NaCdClBr2 (P21/m)

NaCdClBr2 was derived from RbCdClBr2 (P21/m) by replacing Rb by Na.

The geometry is from r2SCAN (our DFT code, 500 eV cutoff) under symmetry constraints. Single-point runs followed with the hybrid HSE06 (VASP). Values from PBEsol (our DFT code) follow a separate relaxation.

Computing times, on virtual CPUs of a shared AMD EPYC server
Method | k-points | One run
r2SCAN (our DFT code) | 3×6×3 | 53 s on 1 CPU
PBEsol (our DFT code) | 3×6×3 | 24 s on 1 CPU
r2SCAN+D3(BJ)-ATM (our DFT code) | 3×6×3 | 27 s on 1 CPU
TASK (GPAW) | 3×6×3 | not given
ωB97X (VASP) | 2×3×2 | not given
HSE06 (VASP) | 2×3×2 | not given
One run is the wall time to compute the 10-atom cell from scratch, at fixed geometry with those k-points, plus any analysis of its bands, orbitals and charges, which differs between methods.

An atom moved by 0.9 Å as the cell relaxed, so its bonds may not be those that it was built with. The cell's proportions changed by 41% as it relaxed. The formation energy's elemental references include the Br2 molecule.

The crystal is monoclinic (P21/m). Its primitive cell in fractional coordinates:
a, b, c = 9.906, 4.083, 7.17 Å; α, β, γ = 90°, 103.96°, 90°
Cl 0.8282 0.75 0.4845
Cl 0.1718 0.25 0.5155
Br 0.1626 0.75 0.9535
Br 0.8374 0.25 0.0465
Br 0.5041 0.75 0.7714
Br 0.4959 0.25 0.2286
Na 0.047 0.75 0.2954
Na 0.953 0.25 0.7046
Cd 0.6651 0.75 0.1469
Cd 0.3349 0.25 0.8531

Property | r2SCAN | HSE06 | PBEsol
Band gap (eV) | 3.79 | 4.38 | 3.10
Formation energy (eV/atom) | −1.520 | n/a | −1.313
Volume per atom (Å³) | 28.14 | n/a | 27.76
Mean static permittivity | 7.1 | n/a | 7.6
Bulk modulus (GPa) | n/a | n/a | 16
Harmonic-mean electron mass (m_e) | 0.384 | n/a | 0.344

In r2SCAN the gap is indirect; the valence edge is mainly Br p; the conduction edge is mainly Cd s and Na s. ωB97X typically makes a semiconductor's gap 4.2 eV too wide. The hybrid ωB97X in the program VASP disagrees on the band gap, giving 9.07 eV.

At 0 K, r2SCAN finds no imaginary vibration at the zone centre.